Relaxed structures from a DFT study of Br on N's site in AlN (P63mc)

They can include metastable forms and reference structures, such as a clean host or a free molecule. Learned potentials proposed many of the starting structures, and made any amorphous part.

A periodic cell (Al78BrN77), relaxed in r2SCAN:
156
Lattice="10.8748 2.6908 4.9791 6.2141 5.3816 -9.9581 -1.5535 8.0724 9.9581" pbc="T T T"
Al 8.09 6.102 -7.317
N 10.876 6.292 -5.551
N 4.641 6.267 -5.518
N 7.801 6.26 -5.504
Al 12.429 7.186 -4.958
Al 4.674 4.467 -4.931
Al 6.218 7.173 -4.936
Al 9.345 7.206 -4.925
N 4.677 4.492 -3.054
N 12.42 7.187 -3.05
N 15.524 7.156 -3.073
N 10.847 9.889 -3.07
N 13.919 9.856 -3.076
N 7.786 4.482 -3.032
N 6.213 7.164 -3.046
N 9.32 7.196 -3.038
N 7.768 9.876 -3.039
Al 3.122 3.595 -2.49
Al 6.227 3.59 -2.459
Al 4.656 6.285 -2.452
Al 7.767 6.282 -2.463
Al 10.864 6.296 -2.45
Al 13.966 6.258 -2.479
Al 6.211 8.974 -2.479
Al 9.309 8.992 -2.466
Al 12.364 8.984 -2.481
Al 15.231 8.81 -2.349
N 1.602 0.887 -0.646
N 3.121 3.583 -0.61
N 6.21 3.598 -0.57
N 4.642 6.287 -0.56
N 7.755 6.298 -0.574
N 13.995 6.292 -0.584
N 6.209 8.979 -0.578
N 9.326 8.986 -0.578
N 12.432 8.988 -0.586
N 4.664 11.679 -0.569
N 7.778 11.668 -0.581
N 10.886 11.668 -0.57
N 13.992 11.672 -0.579
N 10.878 6.287 -0.542
Al 3.126 1.807 0.001
Al 1.572 4.495 -0.014
Al 4.653 4.493 0.022
Al 7.75 4.509 0.002
Al 10.881 4.49 0.047
Al 6.194 7.19 0.017
Al 9.305 7.196 -0.004
Al 12.446 7.197 -0.005
Al 4.658 9.873 0.017
Al 7.764 9.872 0
Al 10.876 9.88 0.013
Al 13.969 9.901 0.044
Al 6.229 12.559 -0.005
Al 9.33 12.567 0.001
Al 3.078 7.175 0.056
Br 0.014 1.902 1.842
N 1.659 4.459 1.828
N 3.179 1.776 1.912
N 4.675 4.489 1.919
N 7.746 4.505 1.89
N 3.058 7.171 1.945
N 6.189 7.188 1.91
N 9.299 7.196 1.879
N 12.46 7.203 1.878
N 4.662 9.873 1.918
N 7.77 9.854 1.896
N 10.88 9.873 1.903
N 13.988 9.882 1.923
N 6.248 12.52 1.91
N 9.325 12.559 1.903
N 12.44 12.565 1.907
N 15.526 12.563 1.947
N 10.883 4.494 2.023
Al 9.248 3.566 2.44
Al 10.879 6.377 2.417
Al 3.124 3.593 2.5
Al 6.21 3.6 2.504
Al 4.623 6.29 2.507
Al 7.745 6.295 2.479
Al 3.103 8.958 2.505
Al 6.215 8.973 2.509
Al 9.322 8.98 2.492
Al 12.437 8.99 2.503
Al 7.807 11.611 2.508
Al 4.667 11.653 2.513
Al 10.887 11.672 2.48
Al 13.981 11.669 2.529
Al 9.392 14.346 2.507
Al 12.435 14.346 2.516
Al 1.39 6.273 2.567
N 9.285 3.584 4.338
Al 10.883 4.506 4.35
N 10.881 6.341 4.295
N 3.103 3.597 4.408
N 6.207 3.593 4.405
N 4.679 6.295 4.408
N 7.762 6.277 4.362
N 3.138 8.998 4.404
N 6.242 8.984 4.411
N 9.334 8.983 4.373
N 12.423 8.984 4.38
N 4.678 11.677 4.41
N 7.783 11.66 4.41
N 10.875 11.707 4.356
N 13.976 11.666 4.424
N 12.426 14.36 4.415
N 0.002 3.574 4.502
N 1.62 6.335 4.505
Al 1.56 4.526 5.023
Al 4.653 4.508 4.986
Al 7.755 4.502 4.973
Al 3.151 7.213 5.02
Al 6.231 7.185 4.991
Al 9.312 7.184 4.959
Al 1.579 9.871 4.974
Al 4.69 9.875 4.998
Al 7.808 9.859 5.035
Al 10.877 9.915 4.957
Al 6.236 12.528 5.044
Al 9.333 12.567 5.005
Al 12.422 12.561 5
Al 13.981 15.257 4.973
N 9.229 7.152 6.804
N 10.876 10.058 6.79
N 0.008 7.168 6.892
N 3.131 7.205 6.923
N 6.209 7.184 6.892
N 1.593 9.882 6.865
N 4.694 9.882 6.895
N 7.828 9.867 6.93
N 9.307 12.606 6.907
N 12.438 12.581 6.899
Al 0.087 8.939 7.412
Al 1.573 6.291 7.47
Al 4.668 6.301 7.49
Al 7.759 6.291 7.472
Al 3.145 8.99 7.487
Al 6.262 8.98 7.482
Al 9.499 8.96 7.544
Al 7.796 11.65 7.511
Al 10.869 11.728 7.485
Al 10.881 6.97 7.709
N 3.119 8.983 9.383
N 6.207 8.982 9.382
N 7.768 11.691 9.424
N 10.876 11.679 9.407
N 9.272 9.019 9.48
Al 6.226 7.192 9.967
Al 9.318 7.212 10.007
Al 10.882 9.847 9.968
Al 4.667 9.877 9.972
Al 7.74 9.885 9.988
N 4.691 9.877 11.873
N 7.753 9.865 11.886
Al 9.322 8.98 12.453

A periodic cell (Al78BrN77, charge -2, atomic moments summing to 0.6 μB), relaxed in r2SCAN:
156
Lattice="10.8748 2.6908 4.9791 6.2141 5.3816 -9.9581 -1.5535 8.0724 9.9581" pbc="T T T"
Al 7.701 6.329 -7.16
N 10.902 6.289 -5.546
N 4.514 6.212 -5.306
N 7.904 6.208 -5.277
Al 6.206 7.19 -5.16
Al 12.442 7.194 -4.973
Al 4.65 4.445 -4.902
Al 9.38 7.199 -4.886
N 6.199 7.191 -3.104
N 12.425 7.186 -3.065
N 15.508 7.233 -3.085
N 14.003 9.828 -3.096
N 10.891 9.888 -3.076
N 4.66 4.448 -3.017
N 7.764 4.44 -2.994
N 9.364 7.207 -2.993
N 7.805 9.89 -3.017
Al 7.746 6.297 -2.572
Al 3.097 3.583 -2.483
Al 6.201 3.556 -2.46
Al 4.661 6.289 -2.539
Al 10.892 6.288 -2.457
Al 14.003 6.313 -2.507
Al 6.207 8.975 -2.538
Al 9.347 9.002 -2.461
Al 12.451 8.995 -2.499
Al 15.598 9.023 -2.201
N 3.061 3.572 -0.591
N 6.173 3.576 -0.577
N 4.642 6.276 -0.603
N 7.739 6.3 -0.646
N 13.987 6.271 -0.616
N 6.196 8.996 -0.6
N 9.312 9.007 -0.577
N 12.398 9.004 -0.598
N 4.661 11.717 -0.587
N 7.763 11.684 -0.58
N 10.863 11.677 -0.582
N 10.882 6.285 -0.544
N 13.965 11.678 -0.542
Al 7.711 4.519 -0.072
Al 9.276 7.204 -0.074
Al 3.066 1.773 0.004
Al 4.609 4.482 0.006
Al 10.876 4.489 0
Al 3.104 7.184 -0.005
Al 6.188 7.195 -0.037
Al 12.47 7.215 -0.047
Al 4.661 9.919 0.012
Al 7.744 9.89 -0.005
Al 10.859 9.885 0.01
Al 6.218 12.62 0.01
Al 9.311 12.572 0.016
Al 12.412 12.566 0.013
Al 13.924 9.896 0.087
N 7.68 4.525 1.809
N 9.257 7.221 1.808
N 12.479 7.226 1.828
N 3.09 1.749 1.907
N 1.494 4.504 1.898
N 4.586 4.473 1.911
N 3.106 7.198 1.893
N 6.186 7.198 1.879
N 4.661 9.943 1.915
N 7.75 9.891 1.899
N 10.861 9.871 1.911
N 6.249 12.614 1.912
N 9.324 12.561 1.917
N 12.403 12.564 1.919
N 10.869 4.491 1.955
N 13.942 9.91 1.975
N 15.49 12.589 1.97
Al 9.16 3.528 2.293
Al 10.865 6.448 2.287
Al 2.983 3.529 2.529
Al 6.155 3.602 2.475
Al 1.559 6.275 2.471
Al 4.642 6.276 2.479
Al 7.74 6.298 2.455
Al 3.125 8.999 2.466
Al 6.194 8.998 2.483
Al 9.291 8.991 2.48
Al 12.42 8.99 2.518
Al 7.751 11.687 2.5
Al 10.86 11.665 2.511
Al 13.959 11.689 2.543
Al 4.662 11.804 2.529
Al 12.41 14.35 2.5
Al 9.3 14.359 2.505
Al 10.87 4.495 3.953
N 9.215 3.546 4.127
N 10.868 6.403 4.122
N 3.119 3.599 4.443
N 6.21 3.6 4.377
N 1.592 6.299 4.372
N 4.679 6.291 4.386
N 7.787 6.275 4.356
N 3.129 8.972 4.363
N 6.225 8.96 4.391
N 9.319 8.974 4.38
N 12.418 8.979 4.405
N 7.779 11.641 4.411
N 4.666 11.657 4.443
N 10.87 11.669 4.411
N 13.975 11.689 4.434
N 12.433 14.36 4.395
N -0.004 3.762 4.65
Al 1.584 9.875 4.918
Al 4.673 4.501 4.982
Al 7.797 4.473 4.96
Al 3.128 7.19 4.968
Al 6.247 7.162 4.988
Al 9.355 7.162 4.958
Al 12.375 7.164 4.979
Al 4.675 9.86 4.976
Al 7.776 9.855 4.985
Al 10.867 9.871 4.988
Al 9.312 12.569 4.996
Al 12.421 12.576 5.002
Al 13.978 15.311 4.977
Al 1.593 4.531 5.056
Al 6.232 12.507 5.072
Br 10.884 4.49 6.133
N 0.009 7.114 6.8
N 1.612 9.887 6.796
N 6.269 7.149 6.889
N 3.122 7.183 6.874
N 9.371 7.187 6.857
N 4.68 9.843 6.878
N 7.775 9.867 6.89
N 10.873 9.888 6.89
N 9.316 12.567 6.909
N 12.419 12.574 6.897
Al 0.135 8.892 7.277
Al 9.331 8.947 7.447
Al 7.885 6.218 7.502
Al 1.57 6.284 7.488
Al 4.692 6.29 7.472
Al 6.23 8.942 7.46
Al 3.127 8.971 7.468
Al 7.773 11.65 7.498
Al 10.876 11.669 7.475
Al 10.871 6.215 7.756
N 0.097 8.922 9.11
N 9.299 8.98 9.34
N 3.102 8.977 9.364
N 6.191 8.971 9.357
N 7.761 11.673 9.41
N 10.871 11.656 9.393
Al 7.752 9.846 9.912
Al 10.879 9.819 9.901
Al 9.277 7.219 10.042
Al 4.642 9.866 9.97
N 7.748 9.819 11.786
N 4.652 9.872 11.865
Al 9.314 8.992 12.459

A periodic cell (Al78BrN77, charge -1, atomic moments summing to 0.4 μB), relaxed in r2SCAN:
156
Lattice="10.8748 2.6908 4.9791 6.2141 5.3816 -9.9581 -1.5535 8.0724 9.9581" pbc="T T T"
Al 8.276 5.99 -7.254
N 4.636 6.266 -5.518
N 7.78 6.268 -5.46
N 10.901 6.3 -5.501
Al 4.68 4.467 -4.936
Al 6.216 7.171 -4.928
Al 9.343 7.195 -4.918
Al 12.44 7.188 -4.948
N 4.68 4.49 -3.057
N 15.514 7.155 -3.074
N 10.851 9.88 -3.075
N 13.926 9.854 -3.075
N 7.783 4.475 -3.019
N 6.208 7.168 -3.032
N 9.319 7.199 -3.025
N 12.426 7.189 -3.038
N 7.77 9.874 -3.044
Al 3.123 3.593 -2.5
Al 6.226 3.583 -2.454
Al 7.765 6.279 -2.464
Al 10.865 6.296 -2.455
Al 13.967 6.26 -2.475
Al 6.215 8.977 -2.472
Al 9.309 8.993 -2.461
Al 12.372 8.983 -2.478
Al 4.658 6.282 -2.448
Al 15.258 8.822 -2.36
N 1.601 0.885 -0.664
N 3.121 3.593 -0.628
N 6.204 3.588 -0.563
N 4.644 6.287 -0.556
N 7.753 6.295 -0.57
N 13.997 6.288 -0.58
N 6.215 8.987 -0.57
N 9.322 8.991 -0.571
N 12.432 8.986 -0.584
N 4.653 11.671 -0.594
N 7.778 11.672 -0.6
N 10.901 11.657 -0.595
N 13.994 11.669 -0.58
N 10.876 6.288 -0.545
Al 3.124 1.813 -0.012
Al 1.575 4.495 -0.017
Al 4.651 4.491 0.026
Al 7.746 4.502 0.003
Al 10.877 4.488 0.036
Al 6.197 7.196 0.019
Al 9.304 7.198 -0.003
Al 12.445 7.193 -0.008
Al 4.659 9.876 0.019
Al 7.766 9.894 0.023
Al 10.877 9.879 0.014
Al 13.97 9.896 0.043
Al 6.218 12.555 -0.017
Al 9.342 12.558 -0.02
Al 3.079 7.173 0.06
N 1.659 4.479 1.823
N 9.397 12.518 1.847
N 3.181 1.838 1.858
Br 0.089 1.856 1.884
N 4.68 4.501 1.921
N 7.741 4.499 1.893
N 3.058 7.17 1.948
N 6.196 7.201 1.912
N 9.298 7.199 1.881
N 12.457 7.196 1.874
N 4.654 9.865 1.919
N 7.777 9.898 1.917
N 10.891 9.859 1.902
N 13.991 9.877 1.923
N 6.191 12.49 1.856
N 12.459 12.558 1.907
N 15.531 12.558 1.944
N 10.877 4.493 1.997
Al 9.253 3.57 2.444
Al 10.876 6.365 2.418
Al 3.123 3.597 2.486
Al 6.201 3.58 2.505
Al 4.629 6.296 2.506
Al 7.744 6.294 2.477
Al 3.102 8.956 2.505
Al 6.228 8.996 2.509
Al 9.316 8.994 2.494
Al 12.44 8.981 2.501
Al 4.663 11.653 2.501
Al 7.817 11.715 2.542
Al 10.907 11.659 2.473
Al 13.99 11.665 2.53
Al 9.308 14.286 2.537
Al 12.416 14.342 2.517
Al 1.383 6.266 2.568
N 9.291 3.584 4.344
N 10.885 6.333 4.297
N 3.103 3.592 4.403
N 6.214 3.594 4.408
Al 10.889 4.502 4.414
N 4.681 6.29 4.407
N 7.764 6.273 4.36
N 3.138 8.994 4.404
N 6.241 8.976 4.413
N 9.34 8.971 4.377
N 12.425 8.983 4.378
N 4.681 11.674 4.407
N 10.877 11.705 4.354
N 13.979 11.662 4.425
N 12.431 14.358 4.417
N -0.001 3.572 4.505
N 1.62 6.331 4.503
N 7.79 11.622 4.466
Al 1.561 4.518 5.019
Al 4.654 4.498 4.98
Al 7.76 4.501 4.974
Al 3.152 7.208 5.014
Al 6.233 7.181 4.987
Al 9.317 7.175 4.958
Al 1.578 9.867 4.972
Al 4.693 9.876 4.994
Al 10.876 9.913 4.956
Al 9.327 12.567 5.012
Al 12.422 12.56 4.999
Al 13.985 15.252 4.973
Al 7.811 9.839 5.051
Al 6.246 12.529 5.05
N 9.232 7.14 6.8
N 10.874 10.053 6.789
N 0.004 7.168 6.885
N 3.133 7.2 6.913
N 6.212 7.18 6.887
N 7.829 9.846 6.949
N 1.59 9.879 6.859
N 4.694 9.878 6.891
N 9.309 12.601 6.919
N 12.437 12.581 6.9
Al 0.073 8.943 7.406
Al 1.57 6.291 7.463
Al 4.672 6.293 7.477
Al 7.762 6.286 7.471
Al 3.143 8.986 7.479
Al 6.256 8.973 7.49
Al 7.795 11.64 7.507
Al 10.869 11.723 7.483
Al 9.505 8.945 7.553
Al 10.882 6.948 7.702
N 3.115 8.977 9.365
N 6.195 8.977 9.39
N 7.763 11.686 9.42
N 10.876 11.674 9.403
N 9.265 9.016 9.488
Al 6.225 7.185 9.968
Al 9.32 7.208 10.006
Al 10.879 9.841 9.964
Al 4.648 9.864 9.995
Al 7.729 9.883 9.989
N 4.655 9.852 11.894
N 7.738 9.867 11.885
Al 9.312 8.978 12.441

A periodic cell (Al32BrN31), relaxed in r2SCAN:
64
Lattice="7.7677 2.6908 -4.9791 -1.5535 8.0724 -4.9791 7.7677 2.6908 4.9791" pbc="T T T"
N 4.661 9.92 -7.976
N 7.785 9.877 -7.982
Al 3.128 8.964 -7.403
Al 6.203 9.002 -7.401
N 7.751 6.365 -5.747
N 4.666 6.263 -5.489
N 3.106 8.934 -5.512
N 9.337 8.941 -5.502
N 6.21 8.959 -5.509
N 10.899 11.645 -5.504
Al 0.016 7.198 -4.953
Al 4.688 4.457 -4.945
Al 6.242 7.146 -4.946
Al 9.267 7.135 -4.944
Al 3.114 7.159 -4.909
Al 4.641 9.778 -4.889
Al 7.779 9.779 -4.895
Al 10.866 9.862 -4.909
Al 12.428 12.609 -4.945
Br 7.789 4.461 -3.718
N 10.864 4.448 -3.004
N 1.624 4.519 -3.031
N 4.691 4.461 -3.002
N 6.239 7.144 -3.002
N 9.264 7.13 -2.997
N 3.118 7.159 -3.014
N 12.325 7.209 -3.029
N 4.657 9.773 -3.033
N 7.77 9.773 -3.039
N 10.851 9.866 -3.014
N 13.891 9.921 -3.028
Al 3.118 3.585 -2.418
Al 1.578 6.274 -2.415
Al 4.674 6.259 -2.433
Al 10.83 6.255 -2.422
Al 3.113 8.936 -2.417
Al 6.213 8.945 -2.419
Al 9.324 8.935 -2.422
Al 12.397 8.976 -2.407
Al 9.398 3.533 -2.228
Al 6.156 3.574 -2.195
Al 7.74 6.317 -2.191
Al 0.001 1.782 -0.966
N 1.648 0.832 -0.77
N 13.887 6.233 -0.768
N 3.063 3.558 -0.522
N 4.648 6.275 -0.537
N 10.87 6.27 -0.53
N 6.207 9.004 -0.524
N 9.339 8.972 -0.531
N 6.09 3.518 -0.299
N 9.413 3.524 -0.34
N 7.756 6.404 -0.293
Al 7.746 4.485 -0.161
Al 3.087 1.75 0.025
Al 4.559 4.502 0.092
Al 10.946 4.501 0.084
Al 6.138 7.238 0.093
Al 9.378 7.221 0.093
N 10.948 4.514 1.94
N 7.762 4.476 2.028
Al 6.088 3.518 2.318
Al 9.436 3.511 2.327
Al 7.756 6.405 2.315

A periodic cell (Al32BrN31, charge -1, atomic moments summing to 0.3 μB), relaxed in r2SCAN:
64
Lattice="7.7677 2.6908 -4.9791 -1.5535 8.0724 -4.9791 7.7677 2.6908 4.9791" pbc="T T T"
N 7.801 9.928 -7.998
N 4.669 9.957 -7.999
Al 3.144 8.981 -7.436
Al 6.217 9.034 -7.439
N 7.759 6.367 -5.804
N 3.121 8.926 -5.55
N 4.679 6.265 -5.53
N 9.349 8.936 -5.543
N 6.223 8.954 -5.55
N 10.913 11.646 -5.532
Al 6.259 7.14 -4.976
Al 9.271 7.128 -4.979
Al 0.026 7.215 -4.98
Al 12.441 12.621 -4.971
Al 3.13 7.154 -4.938
Al 4.657 9.764 -4.921
Al 7.792 9.761 -4.925
Al 10.867 9.861 -4.941
Br 7.797 4.439 -3.777
N 10.93 4.436 -3.07
N 1.622 4.534 -3.07
N 4.662 4.454 -3.067
N 12.306 7.206 -3.055
N 4.684 9.754 -3.066
N 7.778 9.759 -3.07
N 13.885 9.943 -3.064
N 3.152 7.145 -3.042
N 6.273 7.14 -3.042
N 9.26 7.146 -3.049
N 10.857 9.878 -3.047
Al 3.114 3.592 -2.462
Al 4.729 6.234 -2.462
Al 10.788 6.227 -2.452
Al 1.587 6.293 -2.453
Al 3.143 8.923 -2.452
Al 9.328 8.93 -2.457
Al 6.237 8.924 -2.45
Al 12.4 8.978 -2.444
Al 9.41 3.645 -2.215
Al 6.161 3.663 -2.2
Al 7.764 6.191 -2.203
Al 0.004 1.779 -1.029
N 1.661 0.827 -0.837
N 13.888 6.225 -0.831
N 3.071 3.558 -0.568
N 4.648 6.276 -0.561
N 10.88 6.272 -0.56
N 6.219 9.008 -0.55
N 9.349 8.975 -0.561
N 6.093 3.504 -0.282
N 9.433 3.499 -0.301
N 7.759 6.404 -0.289
Al 7.762 4.485 -0.195
Al 3.097 1.746 -0.021
Al 12.468 7.148 -0.012
Al 4.559 4.5 0.068
Al 10.958 4.506 0.055
Al 6.143 7.239 0.056
Al 9.384 7.218 0.052
N 10.96 4.521 1.908
N 7.763 4.48 1.986
Al 6.086 3.51 2.252
Al 9.442 3.506 2.253
Al 7.754 6.413 2.257

A periodic cell (Al32BrN31, charge -1, atomic moments summing to 0.4 μB), relaxed in r2SCAN:
64
Lattice="7.7677 2.6908 -4.9791 -1.5535 8.0724 -4.9791 7.7677 2.6908 4.9791" pbc="T T T"
N 7.773 9.778 -8.111
N 4.665 9.993 -7.982
Al 3.13 9.004 -7.471
Al 6.19 9.028 -7.45
Al 8.259 11.384 -7.282
N 7.752 6.343 -5.744
N 4.679 6.276 -5.551
N 3.113 8.938 -5.585
N 6.203 8.975 -5.559
N 9.325 8.929 -5.485
N 10.918 11.69 -5.49
Al 4.696 4.478 -4.988
Al 3.134 7.168 -4.97
Al 6.244 7.161 -4.988
Al 7.758 9.832 -4.968
Al 9.254 7.127 -4.941
Al 4.626 9.774 -4.908
Al 10.85 9.89 -4.946
Al 12.445 12.649 -4.945
Br 7.992 4.365 -3.594
N 4.663 4.466 -3.078
N 10.96 4.535 -3.132
N 3.206 7.124 -3.098
N 6.236 7.191 -3.077
N 12.323 7.233 -3.051
N 7.759 9.817 -3.108
N 10.849 9.889 -3.056
N 13.884 9.939 -3.053
N 1.625 4.561 -3.044
N 9.219 7.119 -3
N 4.638 9.774 -3.046
Al 3.108 3.61 -2.475
Al 4.733 6.242 -2.465
Al 10.818 6.282 -2.469
Al 9.311 8.944 -2.488
Al 6.203 8.967 -2.477
Al 1.623 6.346 -2.419
Al 3.089 8.884 -2.424
Al 12.391 8.997 -2.45
Al 6.146 3.726 -2.182
Al 7.619 6.279 -2.183
Al 0.027 1.786 -0.922
N 1.674 0.834 -0.826
N 13.925 6.27 -0.766
N 3.058 3.588 -0.582
N 4.639 6.3 -0.556
N 10.872 6.295 -0.578
N 6.199 9.021 -0.585
N 9.358 8.989 -0.603
N 9.294 3.609 -0.496
N 6.058 3.499 -0.28
N 7.774 6.465 -0.283
Al 7.647 4.559 -0.156
Al 3.119 1.782 -0.052
Al 7.791 9.874 -0.051
Al 10.904 4.518 0.009
Al 4.546 4.519 0.07
Al 6.137 7.268 0.069
Al 9.39 7.26 0.073
N 10.92 4.53 1.869
N 7.751 4.502 2.007
Al 6.088 3.526 2.301
Al 9.416 3.541 2.298
Al 7.761 6.429 2.305

A periodic cell (Al32BrN31, charge +2), relaxed in HSE06:
64
Lattice="7.7677 2.6908 -4.9791 -1.5535 8.0724 -4.9791 7.7677 2.6908 4.9791" pbc="T T T"
N 4.639 9.844 -8.046
N 7.803 9.829 -8.044
Al 6.214 8.979 -7.448
Al 7.769 4.485 -5.675
N 7.765 6.326 -5.636
N 3.116 8.965 -5.565
N 6.218 8.974 -5.56
N 9.328 8.969 -5.566
N 10.88 11.658 -5.566
N 4.668 6.276 -5.545
Al 0.015 7.177 -4.98
Al 3.115 7.173 -4.965
Al 6.215 7.179 -4.98
Al 9.313 7.176 -4.979
Al 4.665 9.829 -4.954
Al 10.876 9.867 -4.977
Al 12.425 12.566 -4.978
Al 7.772 9.821 -4.945
Br 7.772 4.484 -3.182
N 1.559 4.483 -3.086
N 4.61 4.481 -3.064
N 10.926 4.476 -3.065
N 3.112 7.175 -3.067
N 6.194 7.224 -3.064
N 9.331 7.208 -3.067
N 12.389 7.195 -3.072
N 7.781 9.834 -3.07
N 4.666 9.864 -3.086
N 10.886 9.862 -3.082
N 13.947 9.893 -3.071
Al 3.055 3.58 -2.47
Al 1.595 6.237 -2.48
Al 4.657 6.282 -2.474
Al 10.867 6.277 -2.469
Al 3.165 8.957 -2.479
Al 6.197 9.021 -2.47
Al 9.364 8.999 -2.479
Al 12.423 8.974 -2.464
Al 10.872 11.61 -2.478
Al 5.88 3.405 -2.318
Al 9.661 3.393 -2.314
Al 7.76 6.662 -2.318
N 1.598 0.873 -0.658
N 13.941 6.259 -0.657
N 3.098 3.579 -0.574
N 4.66 6.281 -0.585
N 10.874 6.275 -0.581
N 6.218 8.984 -0.574
N 9.332 8.967 -0.586
N 6.194 3.585 -0.51
N 9.339 3.579 -0.505
N 7.762 6.299 -0.51
Al 3.115 1.783 -0.001
Al 4.616 4.514 0.038
Al 10.917 4.506 0.034
Al 6.169 7.202 0.037
Al 9.357 7.193 0.025
Al 12.427 7.176 -0.001
Al 7.765 4.488 0.055
N 10.912 4.492 1.909
N 7.766 4.487 2.026
Al 9.405 3.541 2.428
Al 6.124 3.558 2.428
Al 7.75 6.373 2.428

A periodic cell (Al32BrN31), relaxed in HSE06:
64
Lattice="7.7677 2.6908 -4.9791 -1.5535 8.0724 -4.9791 7.7677 2.6908 4.9791" pbc="T T T"
N 4.603 9.838 -8.023
N 7.789 9.838 -8.043
Al 6.194 8.978 -7.472
N 7.77 6.323 -5.671
Al 7.767 4.488 -5.621
N 4.659 6.268 -5.584
N 3.139 8.969 -5.554
N 6.226 8.966 -5.59
N 9.325 8.957 -5.598
N 10.863 11.651 -5.546
Al 6.209 7.16 -5.004
Al 9.332 7.157 -5.006
Al 7.777 9.852 -5
Al 3.152 7.188 -4.938
Al 4.699 9.811 -4.917
Al 10.848 9.849 -4.947
Al 12.387 12.582 -4.946
N 6.123 7.138 -3.153
N 9.415 7.117 -3.163
N 7.781 9.994 -3.184
N 1.554 4.483 -3.093
N 4.607 4.47 -3.072
N 10.979 4.453 -3.077
Br 7.752 4.573 -3.146
N 12.427 7.167 -3.076
N 10.808 9.823 -3.056
N 13.916 9.888 -3.072
N 3.122 7.171 -3.041
N 4.743 9.822 -3.045
Al 3.06 3.586 -2.491
Al 1.59 6.246 -2.504
Al 4.66 6.271 -2.475
Al 10.887 6.261 -2.494
Al 3.217 8.941 -2.458
Al 12.375 8.96 -2.486
Al 10.844 11.581 -2.469
Al 9.646 3.425 -2.372
Al 6.401 8.931 -2.404
Al 9.163 8.915 -2.414
Al 5.884 3.403 -2.31
Al 7.767 6.929 -2.244
N 1.604 0.88 -0.647
N 3.128 3.567 -0.612
N 9.339 3.602 -0.573
N 4.652 6.277 -0.573
N 10.867 6.282 -0.593
N 13.931 6.269 -0.641
N 6.202 3.562 -0.499
N 6.158 9.031 -0.471
N 9.387 9.022 -0.485
N 7.75 6.244 -0.444
Al 3.138 1.782 -0.004
Al 4.632 4.502 0.037
Al 10.895 4.507 0.018
Al 6.181 7.213 0.028
Al 9.324 7.211 0.002
Al 12.415 7.188 -0.008
Al 7.779 9.848 -0.001
Al 7.771 4.465 0.063
N 10.911 4.51 1.897
N 7.759 4.491 2.038
Al 6.159 3.522 2.442
Al 9.397 3.593 2.43
Al 7.732 6.364 2.399

A periodic cell (Al32BrN31, charge -1, net moment 1 μB), relaxed in HSE06:
64
Lattice="7.7677 2.6908 -4.9791 -1.5535 8.0724 -4.9791 7.7677 2.6908 4.9791" pbc="T T T"
N 7.755 9.803 -8.083
N 4.628 9.837 -8.005
Al 6.213 8.975 -7.46
Al 8.304 11.385 -7.274
N 7.798 6.316 -5.654
Al 7.794 4.487 -5.566
N 4.698 6.259 -5.589
N 3.162 8.966 -5.557
N 6.248 8.965 -5.57
N 9.348 8.924 -5.54
N 10.907 11.664 -5.49
Al 4.677 4.495 -4.975
Al 9.361 7.142 -4.983
Al 6.241 7.156 -4.996
Al 7.808 9.86 -4.984
Al 3.19 7.18 -4.948
Al 4.711 9.804 -4.89
Al 10.862 9.852 -4.934
Al 12.422 12.583 -4.926
N 7.793 9.993 -3.164
N 1.582 4.523 -3.066
N 4.654 4.456 -3.064
Br 7.859 4.526 -3.093
N 11.009 4.517 -3.119
N 3.217 7.128 -3.084
N 6.175 7.119 -3.149
N 9.443 7.124 -3.143
N 12.457 7.172 -3.064
N 13.938 9.883 -3.06
N 4.736 9.798 -3.019
N 10.833 9.825 -3.043
Al 3.085 3.606 -2.488
Al 1.62 6.344 -2.458
Al 4.712 6.255 -2.474
Al 10.912 6.266 -2.486
Al 12.403 8.959 -2.483
Al 10.864 11.589 -2.467
Al 3.159 8.888 -2.424
Al 6.41 8.918 -2.401
Al 9.178 8.913 -2.406
Al 5.944 3.41 -2.301
Al 7.802 6.916 -2.229
N 1.627 0.88 -0.649
N 3.154 3.575 -0.617
N 4.677 6.275 -0.565
N 10.891 6.286 -0.576
N 13.961 6.269 -0.621
N 6.218 3.56 -0.481
N 9.338 3.619 -0.523
N 6.172 9.022 -0.484
N 9.413 9.029 -0.49
N 7.771 6.254 -0.42
Al 3.162 1.791 -0.008
Al 4.651 4.498 0.049
Al 10.912 4.502 0.035
Al 6.203 7.218 0.041
Al 9.348 7.228 0.031
Al 7.792 9.841 -0.003
Al 7.785 4.472 0.084
N 10.926 4.52 1.914
N 7.77 4.497 2.047
Al 9.405 3.601 2.434
Al 7.767 6.374 2.416
Al 6.18 3.507 2.461
